Orthorhombic NaCdVO4 from first principles

The starting structure is Materials Project mp-19449.

Method
VASP relaxed the atoms and the lattice in PBE+U, with PBE PAW potentials (O, Na_pv, V_pv, Cd), a 520 eV cutoff, Gaussian smearing of 0.05 eV, U = 3.25 eV on V d and 5×5×3 k-points along the computed cell's own vectors. r2SCAN was run once at that geometry, with no U, from the same starting spins. The spins are collinear and spin–orbit coupling is left out, so no moment has an orbital part. An atom's moment is the part within a sphere round it, so the atoms' moments needn't add up to the cell's.

Computing times, on virtual CPUs of a shared Intel Xeon server
Method | k-points | Work | Runs | Total CPU time
PBE+U (VASP) | 5×5×3 | 1 cell of 14 atoms, relaxed | 5 | 1.9 h
r2SCAN (VASP) | 5×5×3 | 1 cell of 14 atoms, fixed geometry | 1 | 24 min
A total includes any relaxation, mostly from another method's geometry, and further runs for band edges, spin states, other properties or references, whose cells and meshes can differ.

The PBE+U formation energy is against the pure elements, each relaxed by the same method but with no U on V. It includes the fitted corrections of Wang et al. (2021) that the Materials Project uses: −0.687 eV for each O and −1.700 eV for each V. In a test on known compounds, such values lay typically 0.05 eV per atom from measured enthalpies, and over 0.18 in one case of ten. It doesn't show whether the crystal is stable against other compounds.

Structure
The crystal is orthorhombic (Cmcm). Its 14-atom cell in POSCAR format:
NaCdVO4
1.0
2.9749 -4.656 0
2.9749 4.656 0
0 0 7.1317
O Na V Cd
8 2 2 2
Direct
0.7796 0.7035 0.25
0.2204 0.2965 0.75
0.7035 0.7796 0.75
0.2965 0.2204 0.25
0.2412 0.7588 0.5551
0.7588 0.2412 0.0551
0.2412 0.7588 0.9449
0.7588 0.2412 0.4449
0.3194 0.6806 0.25
0.6806 0.3194 0.75
0.3492 0.6508 0.75
0.6508 0.3492 0.25
0 0 0.5
0 0 0

Spin moments in μB, in the same order of atoms:
PBE+U: 0.00 0.00 0.00 0.00 0.00 0.00 0.00 0.00 0.00 0.00 0.00 0.00 0.00 0.00
r2SCAN: 0.00 0.00 0.00 0.00 0.00 0.00 0.00 0.00 0.00 0.00 0.00 0.00 0.00 0.00

Results
Net spin moment of the 14-atom cell: PBE+U gives 0.00 μB, r2SCAN gives 0.00 μB
Formation energy: PBE+U gives −2.132 eV/atom
Volume: PBE+U gives 14.11 Å³ per atom

In PBE+U the state given has no atom with a moment of 0.1 μB or more, and a gap at the computed k-points. Its spins started with sizes of 3 μB on V. The crystal was first relaxed from a start with parallel spins, and two other patterns of signs were then tried at that geometry. Both ended with much the same moments as the first. An order that wasn't tried may lie lower. The relaxation kept the symmetry of the atoms and their starting spins. Any distortions of under 0.02 Å were then averaged out.